Relaxed structures: Sr3Ti2O7

Biaxial strain was applied to Sr3Ti2O7 in the (001) plane. Positive strain is tensile. Indices refer to the conventional cell of the ordered crystal (I4/mmm). The atoms and the rest of the lattice relaxed, so that the only stress is the imposed one.

Sr3Ti2O7 (I4/mmm), -2% biaxial strain in the (001) plane, relaxed in PBE (Quantum ESPRESSO):
{"group": "I4/mmm", "cell": {"a": 3.856, "c": 20.769}, "sites": [["O", "2a", 0, 0, 0], ["O", "4e", 0, 0, 0.1936], ["O", "8g", 0, 0.5, 0.0963], ["Sr", "2b", 0, 0, 0.5], ["Sr", "4e", 0, 0, 0.3147], ["Ti", "4e", 0, 0, 0.0976]]}

Sr3Ti2O7 (I4/mmm), -1% biaxial strain in the (001) plane, relaxed in PBE (Quantum ESPRESSO):
{"group": "I4/mmm", "cell": {"a": 3.895, "c": 20.618}, "sites": [["O", "2a", 0, 0, 0], ["O", "4e", 0, 0, 0.1937], ["O", "8g", 0, 0.5, 0.0963], ["Sr", "2b", 0, 0, 0.5], ["Sr", "4e", 0, 0, 0.3152], ["Ti", "4e", 0, 0, 0.0977]]}

Sr3Ti2O7 (I4/mmm), +1% biaxial strain in the (001) plane, relaxed in PBE (Quantum ESPRESSO):
{"group": "I4/mmm", "cell": {"a": 3.974, "c": 20.334}, "sites": [["O", "2a", 0, 0, 0], ["O", "4e", 0, 0, 0.1939], ["O", "8g", 0, 0.5, 0.0964], ["Sr", "2b", 0, 0, 0.5], ["Sr", "4e", 0, 0, 0.3163], ["Ti", "4e", 0, 0, 0.0979]]}

Sr3Ti2O7 (I4/mmm), +2% biaxial strain in the (001) plane, relaxed in PBE (Quantum ESPRESSO):
{"group": "I4/mmm", "cell": {"a": 4.013, "c": 20.203}, "sites": [["O", "2a", 0, 0, 0], ["O", "4e", 0, 0, 0.1941], ["O", "8g", 0, 0.5, 0.0965], ["Sr", "2b", 0, 0, 0.5], ["Sr", "4e", 0, 0, 0.3168], ["Ti", "4e", 0, 0, 0.0981]]}

Sr3Ti2O7 (I4/mmm), +2% biaxial strain in the (001) plane, other dimensions held, relaxed in PBE (Quantum ESPRESSO):
{"group": "I4/mmm", "cell": {"a": 4.013, "c": 20.473}, "sites": [["O", "2a", 0, 0, 0], ["O", "4e", 0, 0, 0.1932], ["O", "8g", 0, 0.5, 0.0964], ["Sr", "2b", 0, 0, 0.5], ["Sr", "4e", 0, 0, 0.3168], ["Ti", "4e", 0, 0, 0.0978]]}
